Crystal record: YBi3O2S4 (Cm)

This crystal was modelled from Bi2OS2 (Ibam) by replacing 25% of the Bi by Y in an ordered pattern.

Method
We optimised the atoms and lattice with plane-wave r2SCAN, keeping the symmetry. We then ran the hybrid HSE06 on the result. For comparison we relaxed it with PBEsol.

Computing times, on virtual CPUs of a shared AMD EPYC server
Method | k-points | One run
r2SCAN | 6×6×6 | 2.1 min on 1 CPU
PBEsol | 6×6×6 | 87 s on 1 CPU
r2SCAN+D3(BJ) | 6×6×6 | 88 s on 1 CPU
HSE06 | 3×3×3 | 68 s on 1 CPU
One run is the wall time to compute the 10-atom cell from scratch, at fixed geometry with those k-points, plus any analysis of its bands, orbitals and charges, which differs between methods.

Spin-orbit coupling is left out of the properties listed below, though the crystal holds Bi. The formation energy's elemental references include the S8 molecule.

Structure
data_YBi3O2S4
_symmetry_space_group_name_H-M 'Cm'
_symmetry_Int_Tables_number 8
_cell_length_a 12.917
_cell_length_b 5.659
_cell_length_c 6.829
_cell_angle_alpha 90
_cell_angle_beta 121.84
_cell_angle_gamma 90
loop_
_atom_site_label
_atom_site_fract_x
_atom_site_fract_y
_atom_site_fract_z
O1 0.0108 0.2541 0.0053
S1 0.8491 0 0.1861
S2 0.1296 0 0.7775
S3 0.6246 0 0.4903
S4 0.3558 0 0.5043
Y1 0.6021 0 0.8833
Bi1 0.4045 0 0.1226
Bi2 0.9082 0 0.6949
Bi3 0.1047 0 0.3305

Properties
Property | Method and value
Band gap (eV) | r2SCAN gives 1.84, HSE06 gives 2.24, PBEsol gives 1.38
Formation energy (eV/atom) | r2SCAN gives −1.236, PBEsol gives −1.161
Volume per atom (Å³) | r2SCAN gives 21.21, PBEsol gives 20.55
Mean static permittivity | PBEsol gives 98.7
Bulk modulus (GPa) | PBEsol gives 76
Harmonic-mean electron mass (m_e) | PBEsol gives 0.212

In r2SCAN the gap is indirect; the valence edge is mainly S p; the conduction edge is mainly Bi p.

Stability
At 0 K, r2SCAN finds it unstable, with imaginary vibration at the zone centre (down to 44i cm⁻¹), though PBEsol finds no imaginary vibration at the zone centre.